Tetragonal Sr4GeS5 from first principles

Sr4GeS5 was built from Sr4PbS5 (I4/m) by replacing Pb by Ge.

Structure relaxed by HSE06 in the program VASP. Also run on that structure: MS-PBEl (VASP). Relaxed separately: r2SCAN (VASP) and the machine-learned potential PET-MAD-S 1.6.

Computing times, on virtual CPUs of a shared AMD EPYC server
Method | k-points | One run
HSE06 (VASP) | 3×3×3 | 5.7 min on 12 CPUs
r2SCAN (VASP) | 5×5×5 | 4.5 min on 2 CPUs
MS-PBEl (VASP) | 5×5×5 | 10 min on 1 CPU
PET-MAD-S 1.6 | n/a | under 1 s on 1 CPU
One run is the wall time to compute the 10-atom cell from scratch, at fixed geometry with those k-points, plus any analysis of its bands, orbitals and charges, which differs between methods. Semilocal runs correct the energies, forces and stresses of HSE06 (VASP) for a coarse k-mesh, and a single run's time leaves them out.

A machine-learned potential finds that this structure, once disturbed, distorts and gains at least 23 meV per atom. The formation energy's elemental references include the S8 molecule. MS-PBEl is a meta-GGA “made simple”, meant for molecules on metals. MS-PBEl typically makes a semiconductor's gap 0.7 eV too narrow. The HSE06 k-mesh is coarse, which can put its gap about 0.05 eV off.

The crystal is tetragonal (I4/m). Its primitive cell in POSCAR format:
Sr4GeS5
1.0
-4.6897 4.6897 2.9712
4.6897 -4.6897 2.9712
4.6897 4.6897 -2.9712
S Sr Ge
5 4 1
Direct
0.5 0.5 0
0.0945 0.7114 0.8059
0.9055 0.2886 0.1941
0.2886 0.0945 0.383
0.7114 0.9055 0.617
0.2025 0.4007 0.6032
0.7975 0.5993 0.3968
0.5993 0.2025 0.8018
0.4007 0.7975 0.1982
0 0 0

Sr has 6 S at 2.94 to 3.09 Å; Ge has 6 S at 2.85 to 2.97 Å.

Band gap (eV): HSE06 gives 2.51, r2SCAN gives 2.08, MS-PBEl gives 2.03
Formation energy (eV/atom): HSE06 gives −1.823, r2SCAN gives −1.956, PET-MAD-S 1.6 gives −2.007
Volume per atom (Å³): HSE06 gives 26.14, r2SCAN gives 26.26, PET-MAD-S 1.6 gives 26.31
Bulk modulus (GPa): PET-MAD-S 1.6 gives 53

In HSE06 the gap is nearly direct.

At 0 K, PET-MAD-S 1.6 finds it unstable, with imaginary vibration at the zone centre (down to 177i cm⁻¹).